Relaxed structures: BaScTe3

Films of BaScTe3 were cut with (001) or (110) faces. Each has the bulk's composition, and bare surfaces. Indices refer to the conventional cell of the ordered crystal (C2/m). The in-plane lattice was held at the bulk's, and all atoms relaxed.

BaScTe3 (C2/m), relaxed in r2SCAN (GPAW) (doubtful: it relaxed to a cell whose proportions differ from the given one's by over 8%):
{"group": "C2/m", "cell": {"a": 15.625, "b": 5.948, "c": 8.474, "beta": 103.24}, "sites": [["Ba", "4i", 0.13, 0, 0.3462], ["Sc", "4i", 0.1526, 0.5, 0.905], ["Te", "4i", 0.0419, 0.5, 0.1664], ["Te", "4i", 0.1462, 0.5, 0.572], ["Te", "4i", 0.1636, 0, 0.9417]]}

The (001) surface of BaScTe3 (C2/m), 8.1 Å film, relaxed in PBEsol (our DFT code):
10
Lattice="7.8603 -0.0017 0 -2.2918 5.5473 0 0 0 19.8836" pbc="T T F"
Te -0.09 3.207 6.452
Ba 2.885 4.436 7.337
Te 4.243 1.749 8.629
Sc -0.841 2.897 8.985
Te 5.554 5.537 9.42
Te 1.405 3.825 10.464
Sc 2.232 0.919 10.899
Te 5.008 2.065 11.255
Ba 4.074 4.926 12.547
Te 1.481 0.609 13.431

The (110) surface of BaScTe3 (C2/m), 11.0 Å film, relaxed in PBEsol (our DFT code):
20
Lattice="8.3792 -0.0025 0 -1.9608 7.6118 0 0 0 22.7805" pbc="T T F"
Ba 3.516 1.409 6.845
Te 6.81 2.184 6.865
Te 2.228 4.383 7.638
Te 5.343 5.924 7.902
Sc -0.514 4.363 8.212
Te -0.615 7.22 8.8
Sc 7.009 0.831 9.359
Te 4.299 0.59 9.934
Ba 4.125 4.042 10.59
Te 7.504 3.353 10.761
Te 5.329 7.135 12.019
Ba 0.329 6.448 12.191
Te 2.116 2.288 12.847
Sc 7.785 2.045 13.421
Te 5.068 3.271 13.981
Sc 4.968 6.127 14.569
Te -0.889 4.566 14.879
Te 2.226 6.107 15.142
Te 7.984 0.692 15.916
Ba 2.898 1.47 15.935
